Relaxed structures: KMnF3

Biaxial strain was applied to KMnF3 in the (001) plane. Positive strain is tensile. The atoms and the rest of the lattice relaxed, so that the only stress is the imposed one.

KMnF3 (Pm-3m), -2% biaxial strain in the (001) plane, spin-polarized, relaxed in PBEsol (GPAW):
{"group": "P4/mmm", "cell": {"a": 4.099, "c": 4.245}, "sites": [["F", "1b", 0, 0, 0.5], ["F", "2f", 0, 0.5, 0], ["K", "1d", 0.5, 0.5, 0.5], ["Mn", "1a", 0, 0, 0]]}

KMnF3 (Pm-3m), -1% biaxial strain in the (001) plane, spin-polarized, relaxed in PBEsol (GPAW):
{"group": "P4/mmm", "cell": {"a": 4.141, "c": 4.213}, "sites": [["F", "1b", 0, 0, 0.5], ["F", "2f", 0, 0.5, 0], ["K", "1d", 0.5, 0.5, 0.5], ["Mn", "1a", 0, 0, 0]]}

KMnF3 (Pm-3m), +1% biaxial strain in the (001) plane, spin-polarized, relaxed in PBEsol (GPAW):
{"group": "P4/mmm", "cell": {"a": 4.224, "c": 4.154}, "sites": [["F", "1b", 0, 0, 0.5], ["F", "2f", 0, 0.5, 0], ["K", "1d", 0.5, 0.5, 0.5], ["Mn", "1a", 0, 0, 0]]}

KMnF3 (Pm-3m), +2% biaxial strain in the (001) plane, spin-polarized, relaxed in PBEsol (GPAW):
{"group": "P4/mmm", "cell": {"a": 4.266, "c": 4.126}, "sites": [["F", "1b", 0, 0, 0.5], ["F", "2f", 0, 0.5, 0], ["K", "1d", 0.5, 0.5, 0.5], ["Mn", "1a", 0, 0, 0]]}

KMnF3 (Pm-3m), +2% biaxial strain in the (001) plane, other dimensions held, spin-polarized, relaxed in PBEsol (GPAW):
{"group": "P4/mmm", "cell": {"a": 4.266, "c": 4.182}, "sites": [["F", "1b", 0, 0, 0.5], ["F", "2f", 0, 0.5, 0], ["K", "1d", 0.5, 0.5, 0.5], ["Mn", "1a", 0, 0, 0]]}
